Computed properties of PtCoAl4 (P4/mmm)

PtCoAl4 was derived from IrCuAl4 (P4/mmm; itself made from Al2Cu by substitution) by replacing Cu by Co, then replacing Ir by Pt.

Method
We optimised the atoms and lattice with plane-wave PBEsol in VASP, keeping the symmetry. For comparison we relaxed it with the machine-learned potential MACE-MPA-0 and LDA (GPAW).

Computing times, on virtual CPUs of a shared server
Method | k-points | One run
PBEsol (VASP) | 9×9×7 | not given
LDA (GPAW) | 9×9×7 | 55 s on 2 CPUs
r2SCAN (VASP) | 9×9×7 | not given
MACE-MPA-0 | n/a | under 1 s on 1 CPU
One run is the wall time to compute the 6-atom cell from scratch, at fixed geometry with those k-points, plus any analysis of its bands, orbitals and charges, which differs between methods.

A machine-learned potential finds that this structure, once disturbed, distorts and gains at least 27 meV per atom. The density of states is a broadened average over interpolated bands, and can be 20% or more from the value at the Fermi level itself. The properties listed below are for a state with no moment on Co.

Structure
The crystal is tetragonal (P4/mmm). Its primitive cell in POSCAR format:
PtCoAl4
1.0
4.1984 0 0
0 4.1984 0
0 0 5.4365
Al Co Pt
4 1 1
Direct
0.5 0 0.2635
0 0.5 0.2635
0.5 0 0.7365
0 0.5 0.7365
0 0 0.5
0 0 0

Properties
Property | PBEsol | MACE-MPA-0 | LDA
Formation energy (eV/atom) | −0.527 | −0.553 | −0.550
Volume per atom (Å³) | 15.97 | 16.07 | 15.64
Bulk modulus (GPa) | n/a | 139 | n/a
Density of states at E_F (states/eV per atom) | 0.48 | n/a | 0.47
Highest phonon at Γ (cm⁻¹) | 412 | 374 | n/a

It has no band gap in PBEsol.

Stability
At 0 K, PBEsol finds no imaginary vibration at the zone centre, though MACE-MPA-0 finds it unstable, with imaginary vibration in a supercell of 48 atoms (down to 54i cm⁻¹).